Crystal record: Al3GaBP5 (Cm)

Al3GaBP5 was derived from Al3B2P5 (Imm2; itself made from AlP by substitution) by replacing 50% of the B by Ga in an ordered pattern.

Method
We optimised the atoms and lattice with plane-wave r2SCAN in VASP, keeping the symmetry. We then ran the hybrid HSE06 (VASP) on the result. For comparison we relaxed it with PBEsol (VASP).

Computing times, on virtual CPUs of a shared Intel Xeon server
Method | k-points | One run
r2SCAN (VASP) | 7×7×7 | 3.8 min on 4 CPUs
PBEsol (VASP) | 7×7×7 | 5 min on 1 CPU
r2SCAN+D3(BJ) (VASP) | 7×7×7 | 7.2 min on 2 CPUs
TASK (VASP) | 7×7×7 | 3.5 min on 2 CPUs
HSE12 (VASP) | 4×4×4 | 3.8 min on 16 CPUs
HSE06 (VASP) | 4×4×4 | 3.6 min on 16 CPUs
One run is the wall time to compute the 10-atom cell from scratch, at fixed geometry with those k-points, plus any analysis of its bands, orbitals and charges, which differs between methods.

The formation energy's elemental references include orthorhombic P.

Structure
The crystal is monoclinic (Cm). Its primitive cell in extended XYZ format, in Å:
10
Lattice="-3.716 0 0 0 0.0035 -5.3072 1.858 -9.3783 -2.6474" pbc="T T T"
Ga -1.858 -3.897 -2.635
B 0 -5.614 -5.221
Al 0 -1.981 -5.333
Al -1.858 -7.366 -2.629
Al 0 -9.274 -5.322
P -1.858 -1.885 -1.419
P 0 -3.992 -4.069
P -1.858 -5.622 -6.327
P 0 -7.248 -4.07
P -1.858 -9.372 -6.722

Properties
Band gap (eV): r2SCAN gives 1.32, HSE06 gives 1.77, PBEsol gives 0.87
Formation energy (eV/atom): r2SCAN gives −0.531, PBEsol gives −0.401
Volume per atom (Å³): r2SCAN gives 18.50, PBEsol gives 18.39
Bulk modulus (GPa): r2SCAN gives 98, PBEsol gives 95

In r2SCAN the gap is indirect; the valence edge is mainly P p; the conduction edge is mainly P s and B p.

Stability
At 0 K, PBEsol finds no imaginary vibration at the zone centre. Its r2SCAN energy of mixing from Al3B2P5 and Al3Ga2P5 in the Imm2 structure is +19 meV/atom.